Relaxed structures: GaAl7As8

One point defect at a time was put into GaAl7As8: Al vacancy (site 4 of 4); Al-on-As antisite (site 1 of 3); Al interstitial. The perfect cell has 32 atoms. Its lattice was held, and the atoms relaxed.

GaAl7As8 (C2/m), relaxed in PBEsol (VASP):
{"group": "C2/m", "cell": {"a": 11.901, "b": 7.508, "c": 6.513, "beta": 90.1}, "sites": [["Al", "2c", 0, 0, 0.5], ["Al", "4e", 0.25, 0.25, 0], ["Al", "4g", 0, 0.2498, 0], ["Al", "4i", 0.2483, 0.5, 0.502], ["As", "4i", 0.1245, 0, 0.1679], ["As", "4i", 0.1267, 0.5, 0.1645], ["As", "8j", 0.1262, 0.2478, 0.6685], ["Ga", "2d", 0, 0.5, 0.5]]}

A neutral Al vacancy (site 4 of 4) in GaAl7As8 (C2/m), 32-atom cell, relaxed in PBEsol (VASP):
{"group": "C2/m", "cell": {"a": 17.629, "b": 7.508, "c": 11.901, "beta": 132.36}, "sites": [["Al", "2a", 0, 0, 0], ["Al", "4e", 0.25, 0.25, 0], ["Al", "4f", 0.25, 0.25, 0.5], ["Al", "4i", 0, 0.5, 0.734], ["Al", "4i", 0.0093, 0, 0.2595], ["Al", "8j", 0.2478, 0.2493, 0.7497], ["As", "4i", 0.1646, 0, 0.7914], ["As", "4i", 0.167, 0.5, 0.2928], ["As", "4i", 0.1678, 0.5, 0.7951], ["As", "4i", 0.169, 0, 0.2863], ["As", "8j", 0.0817, 0.2514, 0.9531], ["As", "8j", 0.0862, 0.2513, 0.4594], ["Ga", "2b", 0, 0.5, 0], ["Ga", "2c", 0, 0, 0.5]]}

A neutral Al-on-As antisite (site 1 of 3) in GaAl7As8 (C2/m), 32-atom cell, relaxed in PBEsol (VASP):
32
Lattice="0 -7.5081 0 -5.9449 3.754 -6.5078 5.9558 -3.754 -6.5181" pbc="T T T"
Al 0 -5.688 -12.964
Al 0 -1.82 -12.964
As -1.685 -5.697 -10.887
As -1.685 -1.811 -10.887
Ga -0.086 -3.754 -9.825
Al 2.883 -3.754 -9.78
Al -0.059 0 -9.806
Al -3.032 0 -9.425
As 1.472 -5.68 -8.753
As 1.472 -1.828 -8.753
As 4.643 -7.508 -7.693
As 4.332 -3.754 -7.568
As -1.45 -3.754 -7.537
As -1.423 0 -7.535
Al 3.007 -9.141 -6.696
Al 3.007 -5.875 -6.696
Al -2.955 -5.607 -6.47
Al 0.053 -5.621 -6.538
Al -2.955 -1.901 -6.47
Al 0.053 -1.887 -6.538
As 1.441 -7.508 -5.39
As -4.482 -3.754 -5.367
Al 1.952 -3.754 -5.421
As -4.465 0 -5.447
As -1.458 -5.633 -4.36
As -1.458 -1.875 -4.36
Ga 0.164 -3.754 -3.439
Al -2.893 -3.754 -3.284
Al 2.946 -7.508 -3.236
Al -0.094 0 -3.205
As 1.469 -5.72 -2.074
As 1.469 -1.788 -2.074

A neutral Al interstitial in GaAl7As8 (C2/m), 32-atom cell, relaxed in PBEsol (VASP):
33
Lattice="0 -7.5081 0 -5.9449 3.754 -6.5078 5.9558 -3.754 -6.5181" pbc="T T T"
As -1.499 -5.649 -10.888
As -1.499 -1.859 -10.888
Ga -0.039 -3.754 -9.779
Al 0.002 0 -9.845
Al 3.006 -7.508 -9.742
Al 2.768 -3.754 -9.69
As 1.486 -5.687 -8.708
As 1.486 -1.822 -8.708
As -1.556 0 -7.663
As 4.435 -7.508 -7.585
As -1.541 -3.754 -7.564
As 4.475 -3.754 -7.649
Al 0.053 -5.843 -6.664
Al 0.053 -1.665 -6.664
Al 3.007 -9.369 -6.574
Al 3.007 -5.647 -6.574
Al 5.948 -9.427 -6.511
Al 5.948 -5.589 -6.511
Al -3.026 -1.821 -6.479
Al -3.026 1.821 -6.479
As 1.672 -3.754 -5.494
As -4.549 0 -5.459
As 1.52 -7.508 -5.443
As -4.437 -3.754 -5.401
Al -0.742 -3.754 -5.209
As -1.594 -5.819 -4.327
As -1.594 -1.689 -4.327
Al 3.014 -7.508 -3.366
Al 3.004 -3.754 -3.31
Al 0.054 -7.508 -3.223
Ga 0.217 -3.754 -2.842
As 1.579 -5.712 -2.147
As 1.579 -1.796 -2.147
